Relaxed structures: Hf2ZrPd4Ge2Si2

In Hf2ZrPd4Ge2Si2, every Hf atom was replaced by Ti, V or W. Each began in the structure of Hf2ZrPd4Ge2Si2, and the atoms and the lattice relaxed within its symmetry.

Hf2ZrPd4Ge2Si2 (Immm), relaxed in PBEsol:
{"group": "Immm", "cell": {"a": 3.96, "b": 6.777, "c": 13.163}, "sites": [["Ge", "4g", 0, 0.307, 0], ["Hf", "4i", 0, 0, 0.377], ["Pd", "8l", 0, 0.2028, 0.178], ["Si", "4j", 0, 0.5, 0.2857], ["Zr", "2b", 0, 0.5, 0.5]]}

Ti2ZrPd4Ge2Si2 (Immm), relaxed in r2SCAN:
{"group": "Immm", "cell": {"a": 3.866, "b": 6.854, "c": 12.992}, "sites": [["Ge", "4g", 0, 0.3151, 0], ["Pd", "8l", 0, 0.2019, 0.1768], ["Si", "4j", 0, 0.5, 0.2801], ["Ti", "4i", 0, 0, 0.3791], ["Zr", "2b", 0, 0.5, 0.5]]}

Ti2ZrPd4Ge2Si2 (Immm), relaxed in HSE06:
{"group": "Immm", "cell": {"a": 3.855, "b": 6.827, "c": 12.969}, "sites": [["Ge", "4g", 0, 0.3154, 0], ["Pd", "8l", 0, 0.2026, 0.1767], ["Si", "4j", 0, 0.5, 0.2805], ["Ti", "4i", 0, 0, 0.3791], ["Zr", "2b", 0, 0.5, 0.5]]}

V2ZrPd4Ge2Si2 (Immm), spin-polarized, relaxed in r2SCAN (doubtful):
{"group": "Immm", "cell": {"a": 3.802, "b": 6.945, "c": 12.883}, "sites": [["Ge", "4g", 0, 0.3148, 0], ["Pd", "8l", 0, 0.1975, 0.1763], ["Si", "4j", 0, 0.5, 0.2706], ["V", "4i", 0, 0, 0.3857], ["Zr", "2b", 0, 0.5, 0.5]]}

V2ZrPd4Ge2Si2 (Immm), spin-polarized, relaxed in HSE06 (doubtful):
{"group": "Immm", "cell": {"a": 3.795, "b": 6.916, "c": 13.023}, "sites": [["Ge", "4g", 0, 0.3133, 0], ["Pd", "8l", 0, 0.1981, 0.1756], ["Si", "4j", 0, 0.5, 0.2705], ["V", "4i", 0, 0, 0.3841], ["Zr", "2b", 0, 0.5, 0.5]]}

W2ZrPd4Ge2Si2 (Immm), relaxed in r2SCAN:
{"group": "Immm", "cell": {"a": 3.442, "b": 7.554, "c": 13.077}, "sites": [["Ge", "4g", 0, 0.3068, 0], ["Pd", "8l", 0, 0.1849, 0.1741], ["Si", "4j", 0, 0.5, 0.2557], ["W", "4i", 0, 0, 0.3926], ["Zr", "2b", 0, 0.5, 0.5]]}

W2ZrPd4Ge2Si2 (Immm), relaxed in HSE06:
{"group": "Immm", "cell": {"a": 3.384, "b": 7.603, "c": 13.134}, "sites": [["Ge", "4g", 0, 0.3071, 0], ["Pd", "8l", 0, 0.1838, 0.1731], ["Si", "4j", 0, 0.5, 0.2546], ["W", "4i", 0, 0, 0.3929], ["Zr", "2b", 0, 0.5, 0.5]]}

V2ZrPd4Ge2Si2 (Immm), held on the lattice of Hf2ZrPd4Ge2Si2, relaxed in PBEsol:
{"group": "Immm", "cell": {"a": 3.96, "b": 6.777, "c": 13.163}, "sites": [["Ge", "4g", 0, 0.3049, 0], ["Pd", "8l", 0, 0.2034, 0.1772], ["Si", "4j", 0, 0.5, 0.2763], ["V", "4i", 0, 0, 0.4115], ["Zr", "2b", 0, 0.5, 0.5]]}

V2ZrPd4Ge2Si2 (Immm), held on the lattice of Hf2ZrPd4Ge2Si2, relaxed in r2SCAN:
{"group": "Immm", "cell": {"a": 3.981, "b": 6.823, "c": 13.234}, "sites": [["Ge", "4g", 0, 0.3037, 0], ["Pd", "8l", 0, 0.204, 0.1774], ["Si", "4j", 0, 0.5, 0.2764], ["V", "4i", 0, 0, 0.4135], ["Zr", "2b", 0, 0.5, 0.5]]}

V2ZrPd4Ge2Si2 (Immm), held on the lattice of Hf2ZrPd4Ge2Si2, relaxed in HSE06:
{"group": "Immm", "cell": {"a": 3.984, "b": 6.802, "c": 13.223}, "sites": [["Ge", "4g", 0, 0.302, 0], ["Pd", "8l", 0, 0.2051, 0.1774], ["Si", "4j", 0, 0.5, 0.2762], ["V", "4i", 0, 0, 0.4157], ["Zr", "2b", 0, 0.5, 0.5]]}
